Crystal record: Ba3GeO (Pm-3m)

Ba3GeO was derived from Ba3SnO (Pm-3m) by replacing Sn by Ge.

How was it computed?
The geometry is from r2SCAN (VASP, 520 eV cutoff) under symmetry constraints. Values from PBEsol (VASP) and the machine-learned potential MACE-MPA-0 follow a separate relaxation.

Computing times, on virtual CPUs of a shared Intel Xeon server
Method | k-points | One run
r2SCAN (VASP) | 5×5×5 | not given
r2SCAN (GPAW) | 5×5×5 | 1.9 min on 2 CPUs
PBEsol (VASP) | 5×5×5 | not given
revTPSS (VASP) | 5×5×5 | not given
B3PW91 (PySCF) | 3×3×3 | not given
MACE-MPA-0 | n/a | under 1 s on 1 CPU
One run is the wall time to compute the 5-atom cell from scratch, at fixed geometry with those k-points, plus any analysis of its bands, orbitals and charges, which differs between methods.

A machine-learned potential finds that this structure, once disturbed, distorts and gains at least 48 meV per atom.

Where are the atoms?
The crystal is cubic (Pm-3m). Its primitive cell in extended XYZ format, in Å:
5
Lattice="5.3699 0 0 0 5.3699 0 0 0 5.3699" pbc="T T T"
O 2.685 2.685 2.685
Ge 0 0 0
Ba 2.685 0 2.685
Ba 2.685 2.685 0
Ba 0 2.685 2.685

What does the calculation predict?
Formation energy (eV/atom): r2SCAN gives −1.498, PBEsol gives −1.376, MACE-MPA-0 gives −1.300
Volume per atom (Å³): r2SCAN gives 30.97, PBEsol gives 29.82, MACE-MPA-0 gives 31.43
Bulk modulus (GPa): PBEsol gives 42, MACE-MPA-0 gives 41
Shear modulus (GPa): PBEsol gives 27, MACE-MPA-0 gives 22
Debye temperature from elasticity (K): PBEsol gives 234, MACE-MPA-0 gives 214
Highest TO phonon at Γ (cm⁻¹): PBEsol gives 192, MACE-MPA-0 gives 160

It has no band gap in r2SCAN.

What has been measured?
A sample of this composition has been made, with a cell that fits Pnma (He et al., 2023).

What is known of its stability?
At 0 K, PBEsol finds no imaginary vibration at the zone centre, though MACE-MPA-0 finds it unstable, with imaginary vibration in a supercell of 40 atoms (down to 47i cm⁻¹).